Relaxed structures: NiMn

A uniaxial stress strained NiMn along [001]. Positive strain is tensile. The atoms and the rest of the lattice relaxed, so that the only stress is the imposed one.

NiMn (Pm-3m), spin-polarized, relaxed in BLYP (VASP):
{"group": "Pm-3m", "cell": {"a": 2.963}, "sites": [["Mn", "1a", 0, 0, 0], ["Ni", "1b", 0.5, 0.5, 0.5]]}

NiMn (Pm-3m), spin-polarized, relaxed in LAK (VASP):
{"group": "Pm-3m", "cell": {"a": 2.982}, "sites": [["Mn", "1a", 0, 0, 0], ["Ni", "1b", 0.5, 0.5, 0.5]]}

NiMn (Pm-3m), +1.5% uniaxial strain along [001], spin-polarized, relaxed in r2SCAN (our DFT code):
{"group": "P4/mmm", "cell": {"a": 2.902, "c": 2.966}, "sites": [["Mn", "1a", 0, 0, 0], ["Ni", "1d", 0.5, 0.5, 0.5]]}

NiMn (Pm-3m), +1.5% uniaxial strain along [001], spin-polarized, relaxed in PBEsol (our DFT code):
{"group": "P4/mmm", "cell": {"a": 2.848, "c": 2.912}, "sites": [["Mn", "1a", 0, 0, 0], ["Ni", "1d", 0.5, 0.5, 0.5]]}

NiMn (Pm-3m), +1.5% uniaxial strain along [001], spin-polarized, relaxed in BLYP (VASP):
{"group": "P4/mmm", "cell": {"a": 2.941, "c": 3.007}, "sites": [["Mn", "1a", 0, 0, 0], ["Ni", "1d", 0.5, 0.5, 0.5]]}

NiMn (Pm-3m), +1.5% uniaxial strain along [001], spin-polarized, relaxed in rMS-RPBEl (VASP):
{"group": "P4/mmm", "cell": {"a": 2.892, "c": 2.967}, "sites": [["Mn", "1a", 0, 0, 0], ["Ni", "1d", 0.5, 0.5, 0.5]]}

NiMn (Pm-3m), +1.5% uniaxial strain along [001], spin-polarized, relaxed in LAK (VASP):
{"group": "P4/mmm", "cell": {"a": 2.966, "c": 3.027}, "sites": [["Mn", "1a", 0, 0, 0], ["Ni", "1d", 0.5, 0.5, 0.5]]}

NiMn (Pm-3m), +1.5% uniaxial strain along [001], spin-polarized, relaxed in HSE06 (our DFT code):
{"group": "P4/mmm", "cell": {"a": 2.945, "c": 3.004}, "sites": [["Mn", "1a", 0, 0, 0], ["Ni", "1d", 0.5, 0.5, 0.5]]}

NiMn (Pm-3m), +3% uniaxial strain along [001], spin-polarized, relaxed in r2SCAN (our DFT code):
{"group": "P4/mmm", "cell": {"a": 2.878, "c": 3.01}, "sites": [["Mn", "1a", 0, 0, 0], ["Ni", "1d", 0.5, 0.5, 0.5]]}

NiMn (Pm-3m), +3% uniaxial strain along [001], spin-polarized, relaxed in PBEsol (our DFT code):
{"group": "P4/mmm", "cell": {"a": 2.83, "c": 2.955}, "sites": [["Mn", "1a", 0, 0, 0], ["Ni", "1d", 0.5, 0.5, 0.5]]}

NiMn (Pm-3m), +3% uniaxial strain along [001], spin-polarized, relaxed in BLYP (VASP):
{"group": "P4/mmm", "cell": {"a": 2.922, "c": 3.052}, "sites": [["Mn", "1a", 0, 0, 0], ["Ni", "1d", 0.5, 0.5, 0.5]]}

NiMn (Pm-3m), +3% uniaxial strain along [001], spin-polarized, relaxed in rMS-RPBEl (VASP):
{"group": "P4/mmm", "cell": {"a": 2.868, "c": 3.011}, "sites": [["Mn", "1a", 0, 0, 0], ["Ni", "1d", 0.5, 0.5, 0.5]]}

NiMn (Pm-3m), +3% uniaxial strain along [001], spin-polarized, relaxed in LAK (VASP):
{"group": "P4/mmm", "cell": {"a": 2.944, "c": 3.071}, "sites": [["Mn", "1a", 0, 0, 0], ["Ni", "1d", 0.5, 0.5, 0.5]]}

NiMn (Pm-3m), +3% uniaxial strain along [001], spin-polarized, relaxed in HSE06 (our DFT code):
{"group": "P4/mmm", "cell": {"a": 2.932, "c": 3.049}, "sites": [["Mn", "1a", 0, 0, 0], ["Ni", "1d", 0.5, 0.5, 0.5]]}

NiMn (Pm-3m), +4.5% uniaxial strain along [001], spin-polarized, relaxed in r2SCAN (our DFT code):
{"group": "P4/mmm", "cell": {"a": 2.855, "c": 3.054}, "sites": [["Mn", "1a", 0, 0, 0], ["Ni", "1d", 0.5, 0.5, 0.5]]}

NiMn (Pm-3m), +4.5% uniaxial strain along [001], spin-polarized, relaxed in PBEsol (our DFT code):
{"group": "P4/mmm", "cell": {"a": 2.81, "c": 2.998}, "sites": [["Mn", "1a", 0, 0, 0], ["Ni", "1d", 0.5, 0.5, 0.5]]}

NiMn (Pm-3m), +4.5% uniaxial strain along [001], spin-polarized, relaxed in BLYP (VASP):
{"group": "P4/mmm", "cell": {"a": 2.902, "c": 3.096}, "sites": [["Mn", "1a", 0, 0, 0], ["Ni", "1d", 0.5, 0.5, 0.5]]}

NiMn (Pm-3m), +4.5% uniaxial strain along [001], spin-polarized, relaxed in rMS-RPBEl (VASP):
{"group": "P4/mmm", "cell": {"a": 2.851, "c": 3.055}, "sites": [["Mn", "1a", 0, 0, 0], ["Ni", "1d", 0.5, 0.5, 0.5]]}

NiMn (Pm-3m), +4.5% uniaxial strain along [001], spin-polarized, relaxed in LAK (VASP):
{"group": "P4/mmm", "cell": {"a": 2.92, "c": 3.116}, "sites": [["Mn", "1a", 0, 0, 0], ["Ni", "1d", 0.5, 0.5, 0.5]]}

NiMn (Pm-3m), +4.5% uniaxial strain along [001], spin-polarized, relaxed in HSE06 (our DFT code):
{"group": "P4/mmm", "cell": {"a": 2.92, "c": 3.093}, "sites": [["Mn", "1a", 0, 0, 0], ["Ni", "1d", 0.5, 0.5, 0.5]]}

NiMn (Pm-3m), +4.5% uniaxial strain along [001], other dimensions held, spin-polarized, relaxed in r2SCAN (our DFT code):
{"group": "P4/mmm", "cell": {"a": 2.922, "c": 3.054}, "sites": [["Mn", "1a", 0, 0, 0], ["Ni", "1d", 0.5, 0.5, 0.5]]}

NiMn (Pm-3m), +4.5% uniaxial strain along [001], other dimensions held, spin-polarized, relaxed in PBEsol (our DFT code):
{"group": "P4/mmm", "cell": {"a": 2.869, "c": 2.998}, "sites": [["Mn", "1a", 0, 0, 0], ["Ni", "1d", 0.5, 0.5, 0.5]]}

NiMn (Pm-3m), +4.5% uniaxial strain along [001], other dimensions held, spin-polarized, relaxed in BLYP (VASP):
{"group": "P4/mmm", "cell": {"a": 2.963, "c": 3.096}, "sites": [["Mn", "1a", 0, 0, 0], ["Ni", "1d", 0.5, 0.5, 0.5]]}

NiMn (Pm-3m), +4.5% uniaxial strain along [001], other dimensions held, spin-polarized, relaxed in rMS-RPBEl (VASP):
{"group": "P4/mmm", "cell": {"a": 2.923, "c": 3.055}, "sites": [["Mn", "1a", 0, 0, 0], ["Ni", "1d", 0.5, 0.5, 0.5]]}

NiMn (Pm-3m), +4.5% uniaxial strain along [001], other dimensions held, spin-polarized, relaxed in LAK (VASP):
{"group": "P4/mmm", "cell": {"a": 2.982, "c": 3.116}, "sites": [["Mn", "1a", 0, 0, 0], ["Ni", "1d", 0.5, 0.5, 0.5]]}

NiMn (Pm-3m), +4.5% uniaxial strain along [001], other dimensions held, spin-polarized, relaxed in HSE06 (our DFT code):
{"group": "P4/mmm", "cell": {"a": 2.96, "c": 3.093}, "sites": [["Mn", "1a", 0, 0, 0], ["Ni", "1d", 0.5, 0.5, 0.5]]}
